Relaxed structures: RbCdClBr2

In RbCdClBr2, every Rb atom was replaced by Na, K or Cs. Each began in the structure of RbCdClBr2, and the atoms and the lattice relaxed within its symmetry.

RbCdClBr2 (P21/m), relaxed in r2SCAN+D3(BJ)-ATM (our DFT code):
{"group": "P2_1/m", "cell": {"a": 8.533, "b": 4.24, "c": 8.936, "beta": 100.09}, "sites": [["Br", "2e", 0.131, 0.75, 0.9053], ["Br", "2e", 0.4451, 0.25, 0.1665], ["Cd", "2e", 0.3265, 0.25, 0.854], ["Cl", "2e", 0.2184, 0.25, 0.5757], ["Rb", "2e", 0.1526, 0.75, 0.3082]]}

RbCdClBr2 (P21/m), relaxed in WC (SIESTA):
{"group": "P2_1/m", "cell": {"a": 8.626, "b": 4.24, "c": 8.905, "beta": 100.34}, "sites": [["Br", "2e", 0.134, 0.75, 0.9147], ["Br", "2e", 0.4517, 0.25, 0.1687], ["Cd", "2e", 0.3266, 0.25, 0.8584], ["Cl", "2e", 0.21, 0.25, 0.5791], ["Rb", "2e", 0.1459, 0.75, 0.3117]]}

NaCdClBr2 (P21/m), relaxed in PBEsol (our DFT code):
{"group": "P2_1/m", "cell": {"a": 7.248, "b": 4.052, "c": 9.732, "beta": 103.79}, "sites": [["Br", "2e", 0.0494, 0.75, 0.8399], ["Br", "2e", 0.2235, 0.75, 0.4937], ["Cd", "2e", 0.1447, 0.25, 0.6654], ["Cl", "2e", 0.4784, 0.25, 0.8257], ["Na", "2e", 0.2987, 0.25, 0.0519]]}

NaCdClBr2 (P21/m), relaxed in r2SCAN+D3(BJ)-ATM (our DFT code):
{"group": "P2_1/m", "cell": {"a": 7.037, "b": 4.057, "c": 9.805, "beta": 103.22}, "sites": [["Br", "2e", 0.0481, 0.75, 0.8373], ["Br", "2e", 0.2335, 0.75, 0.4917], ["Cd", "2e", 0.1508, 0.25, 0.6629], ["Cl", "2e", 0.492, 0.25, 0.8257], ["Na", "2e", 0.2938, 0.25, 0.0436]]}

NaCdClBr2 (P21/m), relaxed in WC (SIESTA):
{"group": "P2_1/m", "cell": {"a": 7.388, "b": 4.073, "c": 9.687, "beta": 103.66}, "sites": [["Br", "2e", 0.0516, 0.75, 0.8433], ["Br", "2e", 0.2207, 0.75, 0.4918], ["Cd", "2e", 0.1429, 0.25, 0.6659], ["Cl", "2e", 0.4742, 0.25, 0.8254], ["Na", "2e", 0.3024, 0.25, 0.057]]}

KCdClBr2 (P21/m), relaxed in PBEsol (our DFT code):
{"group": "P2_1/m", "cell": {"a": 8.51, "b": 4.178, "c": 8.619, "beta": 100.15}, "sites": [["Br", "2e", 0.0886, 0.75, 0.864], ["Br", "2e", 0.1759, 0.75, 0.4501], ["Cd", "2e", 0.1489, 0.25, 0.6692], ["Cl", "2e", 0.4369, 0.25, 0.7939], ["K", "2e", 0.3069, 0.25, 0.1296]]}

KCdClBr2 (P21/m), relaxed in r2SCAN+D3(BJ)-ATM (our DFT code):
{"group": "P2_1/m", "cell": {"a": 8.451, "b": 4.197, "c": 8.588, "beta": 99.52}, "sites": [["Br", "2e", 0.1304, 0.75, 0.902], ["Br", "2e", 0.4407, 0.25, 0.174], ["Cd", "2e", 0.3305, 0.25, 0.8461], ["Cl", "2e", 0.2132, 0.25, 0.559], ["K", "2e", 0.1399, 0.75, 0.3043]]}

KCdClBr2 (P21/m), relaxed in WC (SIESTA):
{"group": "P2_1/m", "cell": {"a": 8.535, "b": 4.195, "c": 8.704, "beta": 100.27}, "sites": [["Br", "2e", 0.0838, 0.75, 0.8629], ["Br", "2e", 0.1784, 0.75, 0.4532], ["Cd", "2e", 0.1465, 0.25, 0.6689], ["Cl", "2e", 0.4355, 0.25, 0.7976], ["K", "2e", 0.309, 0.25, 0.1264]]}

CsCdClBr2 (P21/m), relaxed in PBEsol (our DFT code):
{"group": "P2_1/m", "cell": {"a": 8.692, "b": 4.25, "c": 9.266, "beta": 101.15}, "sites": [["Br", "2e", 0.1351, 0.75, 0.9133], ["Br", "2e", 0.4543, 0.25, 0.1589], ["Cd", "2e", 0.3235, 0.25, 0.8636], ["Cl", "2e", 0.218, 0.25, 0.5943], ["Cs", "2e", 0.1599, 0.75, 0.3132]]}

CsCdClBr2 (P21/m), relaxed in r2SCAN+D3(BJ)-ATM (our DFT code):
{"group": "P2_1/m", "cell": {"a": 8.711, "b": 4.262, "c": 9.396, "beta": 101.22}, "sites": [["Br", "2e", 0.1336, 0.75, 0.9114], ["Br", "2e", 0.453, 0.25, 0.1583], ["Cd", "2e", 0.3228, 0.25, 0.8631], ["Cl", "2e", 0.2203, 0.25, 0.5956], ["Cs", "2e", 0.1652, 0.75, 0.3138]]}

CsCdClBr2 (P21/m), relaxed in WC (SIESTA):
{"group": "P2_1/m", "cell": {"a": 8.693, "b": 4.266, "c": 9.291, "beta": 101.04}, "sites": [["Br", "2e", 0.134, 0.75, 0.9166], ["Br", "2e", 0.4556, 0.25, 0.1607], ["Cd", "2e", 0.3233, 0.25, 0.8644], ["Cl", "2e", 0.214, 0.25, 0.5941], ["Cs", "2e", 0.1592, 0.75, 0.3147]]}

KCdClBr2 (P21/m), held on the lattice of RbCdClBr2, relaxed in r2SCAN (our DFT code):
{"group": "P2_1/m", "cell": {"a": 8.672, "b": 4.265, "c": 8.965, "beta": 100.52}, "sites": [["Br", "2e", 0.1321, 0.75, 0.9021], ["Br", "2e", 0.447, 0.25, 0.1652], ["Cd", "2e", 0.3276, 0.25, 0.8498], ["Cl", "2e", 0.2107, 0.25, 0.5696], ["K", "2e", 0.1353, 0.75, 0.3146]]}

KCdClBr2 (P21/m), held on the lattice of RbCdClBr2, relaxed in PBEsol (our DFT code):
{"group": "P2_1/m", "cell": {"a": 8.583, "b": 4.22, "c": 8.865, "beta": 100.34}, "sites": [["Br", "2e", 0.1328, 0.75, 0.9074], ["Br", "2e", 0.4492, 0.25, 0.1663], ["Cd", "2e", 0.3279, 0.25, 0.8519], ["Cl", "2e", 0.2085, 0.25, 0.5708], ["K", "2e", 0.1319, 0.75, 0.3163]]}

KCdClBr2 (P21/m), held on the lattice of RbCdClBr2, relaxed in r2SCAN+D3(BJ)-ATM (our DFT code):
{"group": "P2_1/m", "cell": {"a": 8.533, "b": 4.24, "c": 8.936, "beta": 100.1}, "sites": [["Br", "2e", 0.129, 0.75, 0.8996], ["Br", "2e", 0.4426, 0.25, 0.1653], ["Cd", "2e", 0.3275, 0.25, 0.8477], ["Cl", "2e", 0.2139, 0.25, 0.5672], ["K", "2e", 0.1408, 0.75, 0.3133]]}

KCdClBr2 (P21/m), held on the lattice of RbCdClBr2, relaxed in WC (SIESTA):
{"group": "P2_1/m", "cell": {"a": 8.624, "b": 4.24, "c": 8.904, "beta": 100.31}, "sites": [["Br", "2e", 0.1328, 0.75, 0.9116], ["Br", "2e", 0.451, 0.25, 0.168], ["Cd", "2e", 0.3275, 0.25, 0.8539], ["Cl", "2e", 0.2057, 0.25, 0.572], ["K", "2e", 0.1313, 0.75, 0.3183]]}
